Relaxed structures: Ca6Ta6W2N15Cl

A second Cl atom was put on N sites at different distances from the first, in Cl-doped Ca3Ta3WN8. All runs used one cell of 30 atoms, in which the atoms and the lattice relaxed.

Ca6Ta6W2N15Cl (R3m), relaxed in r2SCAN:
{"group": "R3m", "cell": {"a": 6.299, "c": 34.129}, "sites": [["Ca", "9b", 0.0013, 0.5006, 0.2512], ["Ca", "9b", 0.1748, 0.3495, 0.0802], ["Cl", "3a", 0, 0, 0.1294], ["N", "3a", 0, 0, 0.3675], ["N", "3a", 0, 0, 0.6316], ["N", "3a", 0, 0, 0.8768], ["N", "9b", 0.0053, 0.5026, 0.6335], ["N", "9b", 0.0108, 0.5054, 0.1325], ["N", "9b", 0.1699, 0.3397, 0.6995], ["N", "9b", 0.1765, 0.353, 0.199], ["Ta", "9b", 0.0003, 0.5002, 0.9991], ["Ta", "9b", 0.0493, 0.5246, 0.5013], ["W", "3a", 0, 0, 0.0007], ["W", "3a", 0, 0, 0.5049]]}

Ca6Ta6W2N15Cl (R3m), relaxed in PBEsol:
{"group": "R3m", "cell": {"a": 6.241, "c": 33.981}, "sites": [["Ca", "9b", 0.0022, 0.5011, 0.251], ["Ca", "9b", 0.1745, 0.3489, 0.0796], ["Cl", "3a", 0, 0, 0.1286], ["N", "3a", 0, 0, 0.3677], ["N", "3a", 0, 0, 0.6311], ["N", "3a", 0, 0, 0.8762], ["N", "9b", 0.0069, 0.5034, 0.633], ["N", "9b", 0.0106, 0.5053, 0.1329], ["N", "9b", 0.1695, 0.339, 0.7], ["N", "9b", 0.1744, 0.3488, 0.1999], ["Ta", "9b", 0.0411, 0.5205, 0.502], ["Ta", "9b", 0.1672, 0.3343, 0.3326], ["W", "3a", 0, 0, 0.5035], ["W", "3a", 0, 0, 0.9996]]}

Ca3Ta3WN7Cl (Cm), close pair, relaxed in r2SCAN:
{"group": "Cm", "cell": {"a": 11.024, "b": 6.335, "c": 12.062, "beta": 106.48}, "sites": [["Ca", "2a", 0.2424, 0, 0.2415], ["Ca", "2a", 0.2485, 0.5, 0.7682], ["Ca", "4b", 0.0085, 0.2583, 0.7732], ["Ca", "4b", 0.4803, 0.2628, 0.2336], ["Cl", "2a", 0.1569, 0.5, 0.3563], ["Cl", "2a", 0.3752, 0.5, 0.6173], ["N", "2a", 0.1243, 0, 0.3722], ["N", "2a", 0.1294, 0, 0.9029], ["N", "2a", 0.1303, 0.5, 0.8997], ["N", "2a", 0.359, 0.5, 0.0985], ["N", "2a", 0.3623, 0, 0.1062], ["N", "2a", 0.3827, 0, 0.6247], ["N", "4b", 0.1067, 0.2443, 0.0989], ["N", "4b", 0.1166, 0.2657, 0.5844], ["N", "4b", 0.3816, 0.2544, 0.903], ["N", "4b", 0.3971, 0.2413, 0.4093], ["Ta", "2a", 0.0217, 0, 0.485], ["Ta", "2a", 0.4965, 0, 0.0042], ["Ta", "4b", 0.2462, 0.2493, 0.0018], ["Ta", "4b", 0.2555, 0.197, 0.4984], ["W", "2a", 0.4896, 0, 0.5183], ["W", "2a", 0.4965, 0.5, 0.9998]]}

Ca3Ta3WN7Cl (Cm), close pair, relaxed in PBEsol:
{"group": "Cm", "cell": {"a": 10.944, "b": 6.297, "c": 11.972, "beta": 106.56}, "sites": [["Ca", "2a", 0.2438, 0, 0.2426], ["Ca", "2a", 0.2489, 0.5, 0.7683], ["Ca", "4b", 0.0085, 0.2581, 0.7721], ["Ca", "4b", 0.4813, 0.2623, 0.234], ["Cl", "2a", 0.1576, 0.5, 0.3572], ["Cl", "2a", 0.3741, 0.5, 0.6162], ["N", "2a", 0.125, 0, 0.3726], ["N", "2a", 0.1289, 0, 0.9018], ["N", "2a", 0.1302, 0.5, 0.899], ["N", "2a", 0.3605, 0.5, 0.0992], ["N", "2a", 0.363, 0, 0.1069], ["N", "2a", 0.3809, 0, 0.6246], ["N", "4b", 0.1079, 0.244, 0.1003], ["N", "4b", 0.1165, 0.2657, 0.5859], ["N", "4b", 0.3816, 0.2544, 0.9018], ["N", "4b", 0.396, 0.2413, 0.4077], ["Ta", "2a", 0.0192, 0, 0.4844], ["Ta", "2a", 0.4961, 0, 0.0034], ["Ta", "4b", 0.2462, 0.2491, 0.002], ["Ta", "4b", 0.2545, 0.1996, 0.4983], ["W", "2a", 0.4897, 0, 0.5191], ["W", "2a", 0.497, 0.5, 0.0003]]}

Ca3Ta3WN7Cl (Cm), middle pair, relaxed in r2SCAN:
{"group": "Cm", "cell": {"a": 11.02, "b": 6.413, "c": 11.99, "beta": 106.05}, "sites": [["Ca", "2a", 0.2438, 0, 0.2369], ["Ca", "2a", 0.2452, 0.5, 0.7682], ["Ca", "4b", 0.4889, 0.2191, 0.7564], ["Ca", "4b", 0.4982, 0.247, 0.2444], ["Cl", "2a", 0.1431, 0, 0.8725], ["Cl", "2a", 0.3659, 0.5, 0.6133], ["N", "2a", 0.1173, 0, 0.3724], ["N", "2a", 0.1268, 0.5, 0.3982], ["N", "2a", 0.1296, 0.5, 0.897], ["N", "2a", 0.3682, 0, 0.6123], ["N", "2a", 0.3721, 0, 0.105], ["N", "2a", 0.3729, 0.5, 0.1323], ["N", "4b", 0.1078, 0.2556, 0.5893], ["N", "4b", 0.1104, 0.2458, 0.093], ["N", "4b", 0.384, 0.2552, 0.8999], ["N", "4b", 0.3896, 0.2302, 0.4069], ["Ta", "2a", 0.0113, 0.5, 0.0124], ["Ta", "2a", 0.0192, 0, 0.4903], ["Ta", "4b", 0.2493, 0.1988, 0.4965], ["Ta", "4b", 0.2696, 0.287, 0.0126], ["W", "2a", 0.0138, 0.5, 0.4849], ["W", "2a", 0.4751, 0.5, 0.0063]]}

Ca3Ta3WN7Cl (Cm), middle pair, relaxed in PBEsol:
{"group": "Cm", "cell": {"a": 10.906, "b": 6.356, "c": 11.885, "beta": 106.1}, "sites": [["Ca", "2a", 0.2501, 0, 0.2272], ["Ca", "2a", 0.2526, 0.5, 0.7584], ["Ca", "4b", 0.0095, 0.2798, 0.2475], ["Ca", "4b", 0.4989, 0.2444, 0.7541], ["Cl", "2a", 0.1373, 0, 0.3877], ["Cl", "2a", 0.3533, 0.5, 0.1307], ["N", "2a", 0.1253, 0, 0.8684], ["N", "2a", 0.1296, 0.5, 0.894], ["N", "2a", 0.1322, 0.5, 0.39], ["N", "2a", 0.3702, 0, 0.6001], ["N", "2a", 0.3707, 0, 0.1031], ["N", "2a", 0.382, 0.5, 0.6281], ["N", "4b", 0.1123, 0.2672, 0.596], ["N", "4b", 0.1135, 0.2466, 0.0986], ["N", "4b", 0.3878, 0.2615, 0.9077], ["N", "4b", 0.3932, 0.2449, 0.4081], ["Ta", "2a", 0.487, 0.5, 0.5128], ["Ta", "2a", 0.4992, 0, 0.9958], ["Ta", "4b", 0.234, 0.216, 0.9852], ["Ta", "4b", 0.2533, 0.296, 0.5048], ["W", "2a", 0.0189, 0, 0.9883], ["W", "2a", 0.4863, 0, 0.5114]]}

Ca3Ta3WN7Cl (R3m), far pair, relaxed in r2SCAN:
{"group": "R3m", "cell": {"a": 6.332, "c": 34.991}, "sites": [["Ca", "9b", 0.0172, 0.5086, 0.2575], ["Ca", "9b", 0.1754, 0.3508, 0.0791], ["Cl", "3a", 0, 0, 0.1273], ["Cl", "3a", 0, 0, 0.8803], ["N", "3a", 0, 0, 0.368], ["N", "3a", 0, 0, 0.6338], ["N", "9b", 0.0049, 0.5024, 0.6344], ["N", "9b", 0.0079, 0.504, 0.1296], ["N", "9b", 0.1711, 0.3422, 0.6996], ["N", "9b", 0.1775, 0.3549, 0.1963], ["Ta", "9b", 0.0021, 0.5011, 0.0005], ["Ta", "9b", 0.048, 0.524, 0.4976], ["W", "3a", 0, 0, 0.0018], ["W", "3a", 0, 0, 0.5051]]}

Ca3Ta3WN7Cl (R3m), far pair, relaxed in PBEsol:
{"group": "R3m", "cell": {"a": 6.285, "c": 34.721}, "sites": [["Ca", "9b", 0.0174, 0.5087, 0.2572], ["Ca", "9b", 0.175, 0.35, 0.079], ["Cl", "3a", 0, 0, 0.1275], ["Cl", "3a", 0, 0, 0.8802], ["N", "3a", 0, 0, 0.3682], ["N", "3a", 0, 0, 0.6334], ["N", "9b", 0.0053, 0.5026, 0.634], ["N", "9b", 0.0095, 0.5047, 0.1297], ["N", "9b", 0.1708, 0.3416, 0.6999], ["N", "9b", 0.1761, 0.3522, 0.1965], ["Ta", "9b", 0.0016, 0.5008, 0.0005], ["Ta", "9b", 0.0439, 0.522, 0.4981], ["W", "3a", 0, 0, 0.0013], ["W", "3a", 0, 0, 0.5043]]}
